Relaxed structures: TaNO

In TaNO, every N atom was replaced by P, As or Sb. Each began in the structure of TaNO, and the atoms and the lattice relaxed within its symmetry.

TaPO (P21/c), relaxed in r2SCAN:
{"group": "P2_1/c", "cell": {"a": 5.856, "b": 5.639, "c": 5.274, "beta": 98.38}, "sites": [["O", "4e", 0.4558, 0.1528, 0.6694], ["P", "4e", 0.0748, 0.7328, 0.5071], ["Ta", "4e", 0.269, 0.0955, 0.2998]]}

TaAsO (P21/c), relaxed in r2SCAN:
{"group": "P2_1/c", "cell": {"a": 6.015, "b": 5.707, "c": 5.473, "beta": 99.32}, "sites": [["As", "4e", 0.0786, 0.7389, 0.5114], ["O", "4e", 0.4644, 0.1538, 0.6622], ["Ta", "4e", 0.2816, 0.1065, 0.2985]]}

TaSbO (P21/c), unstable to distortion according to a learned potential, relaxed in r2SCAN:
{"group": "P2_1/c", "cell": {"a": 6.376, "b": 5.881, "c": 5.765, "beta": 99.57}, "sites": [["O", "4e", 0.4752, 0.1477, 0.6558], ["Sb", "4e", 0.0802, 0.7428, 0.5195], ["Ta", "4e", 0.3053, 0.1253, 0.2993]]}
